Computed properties of Ba3Ti2SnO9 (Pmm2)

The starting structure is that of BaTiO3 (P4mm), with 1/3 of the Ti replaced by Sn in one ordered arrangement.

The geometry is from PBE (VASP, 520 eV cutoff) under symmetry constraints. Single-point runs followed with the hybrid HSE06 (VASP). Values from the machine-learned potential SevenNet-0 follow a separate relaxation.

Computing times, on virtual CPUs of a shared server
Method | k-points | One run
PBE (VASP) | 6×2×6 | 2.3 min on 8 CPUs
HSE06 (VASP) | 3×1×3 | 9.5 min on 4 CPUs
SevenNet-0 | n/a | under 1 s on 1 CPU
One run is the wall time to compute the 15-atom cell from scratch, at fixed geometry with those k-points, plus any analysis of its bands, orbitals and charges, which differs between methods.

A machine-learned potential finds that this structure, once disturbed, distorts and gains at least 6 meV per atom. The HSE06 k-mesh misses a band edge, which was reached by a step of 0.32 eV along the PBE bands.

The crystal is orthorhombic (Pmm2). Its primitive cell in extended XYZ format, in Å:
15
Lattice="4.0764 0 0 0 0 -12.1589 0 4.2004 0" pbc="T T T"
O 2.038 3.929 -10.173
O 0 3.949 0
O 0 1.929 -10.175
O 2.038 3.929 -1.986
O 0 3.934 -3.959
O 0 1.929 -1.984
O 2.038 3.898 -6.079
O 0 3.934 -8.2
O 0 1.801 -6.079
Ti 0 3.747 -10.174
Ti 0 3.747 -1.985
Sn 0 3.895 -6.079
Ba 2.038 1.723 0
Ba 2.038 1.761 -3.985
Ba 2.038 1.761 -8.174

Band gap (eV): PBE gives 1.93, HSE06 gives 3.35
Formation energy (eV/atom): PBE gives −2.785, SevenNet-0 gives −2.835
Volume per atom (Å³): PBE gives 13.88, SevenNet-0 gives 13.90
Harmonic-mean electron mass (m_e): PBE gives 1.052

In PBE the gap is indirect; the valence edge is mainly O p; the conduction edge is mainly Sn s and Ti d. Local-orbital vdW-DF-C09 in the program SIESTA disagrees on the harmonic-mean electron mass, giving 0.708 m_e.

At 0 K, SevenNet-0 finds it unstable, with imaginary vibration at the zone centre (down to 191i cm⁻¹).